Computed properties of Ta2Ti3Ni (R-3m)

This crystal was derived from Ta2V3Ni (R-3m) by replacing V by Ti.

We optimised the atoms and lattice with plane-wave r2SCAN in our DFT code, keeping the symmetry. For comparison we relaxed it with PBEsol (our DFT code).

Computing times, on virtual CPUs of a shared AMD EPYC server
Method | k-points | One run
r2SCAN (our DFT code) | 9×9×9 | 45 s on 1 CPU
PBEsol (our DFT code) | 9×9×9 | 30 s on 1 CPU
mBEEF (VASP) | 9×9×9 | not given
rSCAN (VASP) | 9×9×9 | not given
HSE06 (our DFT code) | 7×7×7 | 82 s on 4 CPUs
HSE03+SOC (our DFT code) | 7×7×7 | 2.1 min on 16 CPUs
One run is the wall time to compute the 6-atom cell from scratch, at fixed geometry with those k-points, plus any analysis of its bands, orbitals and charges, which differs between methods.

The properties listed below are for a state with no moment on Ni. The plasma energy is the unscreened one, from the bands' slopes on the Fermi surface, which was sampled on a fine grid of its own, and not on the k-mesh. It is not the plasmon's energy, which is shifted by transitions between bands. Among metals that have been measured, Drude fits to optical data mostly come within 10% of such values for simple and noble metals. They are up to about 40% lower for transition metals and their compounds, and lower still for strongly correlated ones. The mean over directions is a root mean square. Spin-orbit coupling can matter with Ta: in tests on metals with 5d elements, it lowered the plasma energy by 5% typically and 17% at most. The product ρλ of resistivity and mean free path follows from the Fermi surface alone, which was sampled on a fine grid of its own, and not on the k-mesh. It assumes one mean free path λ for all electrons, and gives neither ρ nor λ by itself. The smaller it is, the less resistivity a thin film's or wire's surfaces add. As a guide to real films it is rough: among metals that have been measured, fits to resistivity against thickness match it for some, and are larger for most, at times tenfold. The mean over directions is a harmonic one, and can be far from the value in any one direction: here the values in the basal plane and along c differ by a factor of up to 1.7. Spin-orbit coupling can matter with Ta: in tests on W and Pt, it raised ρλ by 10 to 25%.

The crystal is trigonal (R-3m). Its primitive cell in POSCAR format:
Ta2Ti3Ni
1.0
2.6667 1.5396 3.9376
-2.6667 1.5396 3.9376
0 -3.0793 3.9376
Ti Ni Ta
3 1 2
Direct
0 0 0.5
0.5 0 0
0 0.5 0
0 0 0
0.3767 0.3767 0.3767
0.6233 0.6233 0.6233

At 0 K, PBEsol finds it unstable, with imaginary vibration at the zone centre (down to 87i cm⁻¹).

Method | Formation energy (eV/atom) | Volume per atom (Å³) | Drude plasma energy (mean over directions), in eV | Resistivity times mean free path, ρλ (mean over directions), in 10⁻¹⁶ Ω m²
r2SCAN | −0.091 | 16.17 | 2.72 | 17.49
PBEsol | −0.088 | 15.72 | 3.08 | 12.95

It has no band gap in r2SCAN, and the states at the Fermi level are mainly Ti d and Ta d. It has none in HSE06 or HSE03+SOC either.